Relaxed structures: PbZnTe2

In PbZnTe2, every Pb atom was replaced by Mg, Sn or Hg. Each began in the structure of PbZnTe2, and the atoms and the lattice relaxed within its symmetry.

PbZnTe2 (Pmn21), unstable to distortion according to a learned potential, relaxed in rev-vdW-DF2 (VASP):
{"group": "Pmn2_1", "cell": {"a": 4.373, "b": 4.838, "c": 12.696}, "sites": [["Pb", "2a", 0, 0.5315, 0.1396], ["Te", "2a", 0, 0.0123, 0.6439], ["Te", "2a", 0, 0.4748, 0.3861], ["Zn", "2a", 0, 0.7933, 0.8304]]}

MgZnTe2 (Amm2), unstable to distortion according to a learned potential, relaxed in rev-vdW-DF2 (VASP):
{"group": "Amm2", "cell": {"a": 3.98, "b": 3.97, "c": 14.104}, "sites": [["Mg", "2b", 0.5, 0, 0.8257], ["Te", "2a", 0, 0, 0.3729], ["Te", "2b", 0.5, 0, 0.6247], ["Zn", "2a", 0, 0, 0.1767]]}

HgZnTe2 (Pmn21), relaxed in rev-vdW-DF2 (VASP):
{"group": "Pmn2_1", "cell": {"a": 4.334, "b": 5.127, "c": 13.027}, "sites": [["Hg", "2a", 0, 0.7713, 0.2141], ["Te", "2a", 0, 0.4389, 0.3827], ["Te", "2a", 0, 0.983, 0.616], ["Zn", "2a", 0, 0.7249, 0.7872]]}

HgZnTe2 (Pmn21), held on the lattice of PbZnTe2, relaxed in rev-vdW-DF2 (VASP):
{"group": "Pmn2_1", "cell": {"a": 4.377, "b": 4.824, "c": 12.727}, "sites": [["Hg", "2a", 0, 0.7694, 0.2099], ["Te", "2a", 0, 0.4359, 0.3882], ["Te", "2a", 0, 0.9738, 0.611], ["Zn", "2a", 0, 0.7254, 0.7909]]}
